Bi8O8Te3S (P4/mmm)

Bi8O8Te3S was derived from Bi2O2S (Pnnm) by replacing 75% of the S by Te in an ordered pattern.

Method
The geometry is from r2SCAN (VASP, 520 eV cutoff) under symmetry constraints. Single-point runs followed with the hybrid HSE06 (VASP). Values from PBEsol (VASP) follow a separate relaxation.

Computing times, on virtual CPUs of a shared Intel Xeon server
Method | k-points | One run
r2SCAN (VASP) | 6×6×3 | 2.9 min on 8 CPUs
PBEsol (VASP) | 6×6×3 | 3.6 min on 4 CPUs
HSE06 (VASP) | 3×3×2 | 21 min on 16 CPUs
One run is the wall time to compute the 20-atom cell from scratch, at fixed geometry with those k-points, plus any analysis of its bands, orbitals and charges, which differs between methods.

Spin-orbit coupling is left out of the properties listed below, though the crystal holds Bi and Te. The formation energy's elemental references include the S8 molecule. The density of states is a broadened average over interpolated bands, and can be 20% or more from the value at the Fermi level itself.

Structure
The crystal is tetragonal (P4/mmm). Its primitive cell in POSCAR format:
Bi8O8Te3S
1.0
-3.9588 0.0002 -3.9588
3.9588 -0.0002 -3.9588
-0.0006 -12.6258 0
O Te S Bi
8 3 1 8
Direct
0.7505 0.2505 0.255
0.2495 0.7495 0.255
0.7505 0.2505 0.745
0.2495 0.7495 0.745
0.2495 0.2505 0.255
0.7505 0.7495 0.255
0.7505 0.7495 0.745
0.2495 0.2505 0.745
0 0 0
0.5 0.5 0
0.5 0 0.5
0 0.5 0.5
0 0 0.6468
0.5 0.5 0.6468
0.5 0.5 0.3532
0 0 0.3532
0.5 0 0.8436
0 0.5 0.8431
0.5 0 0.1564
0 0.5 0.1569

Stability
At 0 K, the machine-learned potential MACE-MPA-0 finds it unstable, with imaginary vibration at the zone centre (down to 79i cm⁻¹). Its r2SCAN energy of mixing from Bi2O2S and Bi2O2Te in the Pnnm structure is +13 meV/atom.

Properties
Band gap (eV): r2SCAN gives 0.06, HSE06 gives 0.24, PBEsol gives 0.00
Formation energy (eV/atom): r2SCAN gives −0.986, PBEsol gives −0.983
Volume per atom (Å³): r2SCAN gives 19.79, PBEsol gives 19.32
Density of states within 0.4 eV of E_F (states/eV per atom): PBEsol gives 0.05